Relaxed structures: Ta3NbO10

The amount of N in Ta3NbO10 was varied, by putting it in place of one O atom (site 4 of 8) in cells of 28 and 14 atoms. In each cell the atoms and the lattice relaxed.

N substituting for O (site 4 of 8) in Ta3NbO10 (Cm), 5% N, spin-polarized, relaxed in PBE (VASP):
28
Lattice="-7.7741 0 0.059 0 -7.7816 0 1.9959 3.8908 6.5599" pbc="T T T"
O -0.967 0 0.844
O -4.839 -3.891 0.915
O -0.981 -3.891 0.904
O -4.85 0 0.89
O -2.918 -5.853 1.353
O -6.789 -5.824 1.355
Nb -6.8 -3.891 1.411
Ta -2.902 -3.891 1.406
O -6.789 -1.958 1.355
O -2.918 -1.929 1.353
Ta -6.794 0 1.402
Nb -2.889 0 1.435
O 0.926 0 3.25
O -2.886 -3.891 3.326
O 1.001 -3.891 3.288
O -2.793 0 3.31
Ta -2.867 -3.891 5.241
Ta 1.011 -3.891 5.191
O 1.063 -1.938 5.242
Ta -2.86 0 5.247
Ta 0.994 0 5.175
O 1.063 1.938 5.242
O -2.928 -1.94 5.275
O -2.928 1.94 5.275
O -0.925 -3.891 5.665
N -4.821 0 5.721
O -4.814 -3.891 5.757
O -0.921 0 5.778

N substituting for O (site 4 of 8) in Ta3NbO10 (Cm), 10% N, spin-polarized, relaxed in PBE (VASP):
14
Lattice="3.9091 -3.8967 -0.024 3.9091 3.8967 -0.024 -1.8926 0 6.5802" pbc="T T T"
O 6.862 0 0.833
O 2.918 0 0.871
O 4.885 -1.931 1.272
Nb 4.904 0 1.321
O 4.885 1.931 1.272
Ta 0.98 0 1.365
O 5 0 3.25
O 0.948 0 3.276
Ta 1.01 0 5.198
Ta 4.963 0 5.154
O 1.029 -1.946 5.252
O 1.029 1.946 5.252
N 2.989 0 5.65
O -0.923 0 5.759
